Relaxed structures: Sr2Pt3Ga4Sn

One point defect at a time was put into Sr2Pt3Ga4Sn: Ga vacancy (site 1 of 3); Pt vacancy (5-fold site). The perfect cell has 30 atoms. Its lattice was held, and the atoms relaxed.

Sr2Pt3Ga4Sn (P-4m2), relaxed in r2SCAN+D3(BJ)-ATM:
{"group": "P-4m2", "cell": {"a": 4.344, "c": 10.828}, "sites": [["Ga", "1c", 0.5, 0.5, 0.5], ["Ga", "1d", 0, 0, 0.5], ["Ga", "2g", 0, 0.5, 0.1483], ["Pt", "1a", 0, 0, 0], ["Pt", "2g", 0, 0.5, 0.3784], ["Sn", "1b", 0.5, 0.5, 0], ["Sr", "2g", 0, 0.5, 0.7414]]}

A neutral Ga vacancy (site 1 of 3) in Sr2Pt3Ga4Sn (P-4m2), 30-atom cell, relaxed in r2SCAN:
{"group": "C222", "cell": {"a": 6.172, "b": 18.517, "c": 10.85}, "sites": [["Ga", "2d", 0, 0, 0.5], ["Ga", "4h", 0, 0.1673, 0.5], ["Ga", "4h", 0, 0.3361, 0.5], ["Ga", "4k", 0.25, 0.25, 0.1483], ["Ga", "8l", 0.2488, 0.0828, 0.8513], ["Pt", "2a", 0, 0, 0], ["Pt", "4g", 0, 0.334, 0], ["Pt", "4k", 0.25, 0.25, 0.38], ["Pt", "8l", 0.2437, 0.0848, 0.6205], ["Sn", "2b", 0, 0.5, 0], ["Sn", "4g", 0, 0.1661, 0], ["Sr", "4k", 0.25, 0.25, 0.742], ["Sr", "8l", 0.2449, 0.4184, 0.2641]]}

A neutral Ga vacancy (site 1 of 3) in Sr2Pt3Ga4Sn (P-4m2), 30-atom cell, relaxed in PBEsol:
{"group": "C222", "cell": {"a": 6.112, "b": 18.336, "c": 10.853}, "sites": [["Ga", "2d", 0, 0, 0.5], ["Ga", "4h", 0, 0.1669, 0.5], ["Ga", "4h", 0, 0.3357, 0.5], ["Ga", "4k", 0.25, 0.25, 0.1484], ["Ga", "8l", 0.2495, 0.0828, 0.8502], ["Pt", "2a", 0, 0, 0], ["Pt", "4g", 0, 0.3341, 0], ["Pt", "4k", 0.25, 0.25, 0.3787], ["Pt", "8l", 0.2466, 0.0839, 0.6207], ["Sn", "2b", 0, 0.5, 0], ["Sn", "4g", 0, 0.1658, 0], ["Sr", "4k", 0.25, 0.25, 0.7416], ["Sr", "8l", 0.246, 0.4182, 0.2641]]}

A neutral Ga vacancy (site 1 of 3) in Sr2Pt3Ga4Sn (P-4m2), 30-atom cell, relaxed in r2SCAN+D3(BJ)-ATM:
{"group": "C222", "cell": {"a": 6.144, "b": 18.431, "c": 10.828}, "sites": [["Ga", "2d", 0, 0, 0.5], ["Ga", "4h", 0, 0.1668, 0.5], ["Ga", "4h", 0, 0.3361, 0.5], ["Ga", "4k", 0.25, 0.25, 0.1486], ["Ga", "8l", 0.2492, 0.0829, 0.8512], ["Pt", "2a", 0, 0, 0], ["Pt", "4g", 0, 0.3338, 0], ["Pt", "4k", 0.25, 0.25, 0.38], ["Pt", "8l", 0.2453, 0.0842, 0.6206], ["Sn", "2b", 0, 0.5, 0], ["Sn", "4g", 0, 0.1662, 0], ["Sr", "4k", 0.25, 0.25, 0.7417], ["Sr", "8l", 0.2453, 0.4183, 0.2637]]}

A neutral Pt vacancy (5-fold site) in Sr2Pt3Ga4Sn (P-4m2), 30-atom cell, relaxed in r2SCAN:
29
Lattice="4.3644 4.3644 0 -8.7288 4.3644 0 0 0 10.8503" pbc="T T T"
Sn -2.431 2.323 0.012
Pt -0.125 4.522 0.031
Sn -6.297 6.405 0.012
Pt -4.239 8.571 0.031
Ga 2.182 4.364 1.425
Ga -6.489 4.302 1.715
Ga -2.24 4.427 1.715
Sr 0 2.182 2.621
Sr 0.019 6.517 2.919
Sr -4.383 6.576 2.919
Pt 2.182 4.364 3.923
Pt -2.11 4.304 4.209
Pt -6.619 4.425 4.209
Ga -0.104 0.177 5.432
Ga -2.008 2.084 5.426
Ga 2.008 2.28 5.426
Ga 0.104 4.188 5.432
Ga -4.364 4.364 5.463
Ga -2.182 6.547 5.475
Pt 0.112 6.447 6.606
Pt -4.476 6.647 6.606
Sr -2.104 4.294 7.971
Sr -6.625 4.435 7.971
Sr 2.182 4.364 8.18
Ga -4.439 2.258 9.07
Ga -4.29 6.471 9.07
Ga 0 2.182 9.62
Pt -4.364 4.364 10.834
Sn -2.182 6.547 10.825

A neutral Pt vacancy (5-fold site) in Sr2Pt3Ga4Sn (P-4m2), 30-atom cell, relaxed in PBEsol:
29
Lattice="4.3219 4.3219 0 -8.6438 4.3219 0 0 0 10.8526" pbc="T T T"
Sn -2.356 2.29 0.007
Pt -0.111 4.453 0.018
Sn -6.288 6.354 0.007
Pt -4.211 8.512 0.018
Ga 2.161 4.322 1.452
Ga -6.429 4.263 1.71
Ga -2.215 4.381 1.71
Sr 0 2.161 2.639
Sr -4.344 6.512 2.91
Sr 0.022 6.453 2.91
Pt 2.161 4.322 3.948
Pt -2.1 4.27 4.191
Pt -6.544 4.374 4.191
Ga -0.086 0.17 5.444
Ga -1.989 2.078 5.442
Ga 1.989 2.244 5.442
Ga 0.086 4.152 5.444
Ga -4.322 4.322 5.463
Ga -2.161 6.483 5.477
Pt 0.108 6.389 6.634
Pt -4.43 6.576 6.634
Sr -2.109 4.27 7.979
Sr -6.535 4.374 7.979
Sr 2.161 4.322 8.165
Ga -4.384 2.212 9.095
Ga -4.26 6.431 9.095
Ga 0 2.161 9.506
Pt -4.322 4.322 10.838
Sn -2.161 6.483 10.835

A neutral Pt vacancy (5-fold site) in Sr2Pt3Ga4Sn (P-4m2), 30-atom cell, relaxed in r2SCAN+D3(BJ)-ATM:
29
Lattice="4.3442 4.3442 0 -8.6885 4.3442 0 0 0 10.8285" pbc="T T T"
Sn -2.398 2.311 0.01
Pt -0.125 4.492 0.024
Sn -6.29 6.378 0.01
Pt -4.219 8.54 0.024
Ga 2.172 4.344 1.425
Ga -6.455 4.282 1.711
Ga -2.233 4.407 1.711
Sr 0 2.172 2.618
Sr -4.366 6.548 2.91
Sr 0.022 6.484 2.91
Pt 2.172 4.344 3.917
Pt -2.1 4.283 4.195
Pt -6.588 4.405 4.195
Ga -0.101 0.183 5.431
Ga -1.991 2.076 5.426
Ga 1.991 2.268 5.426
Ga 0.101 4.162 5.431
Ga -4.344 4.344 5.452
Ga -2.172 6.516 5.463
Pt 0.112 6.417 6.6
Pt -4.457 6.616 6.6
Sr -2.099 4.279 7.957
Sr -6.59 4.41 7.957
Sr 2.172 4.344 8.16
Ga -4.413 2.242 9.06
Ga -4.276 6.446 9.06
Ga 0 2.172 9.554
Pt -4.344 4.344 10.815
Sn -2.172 6.516 10.806
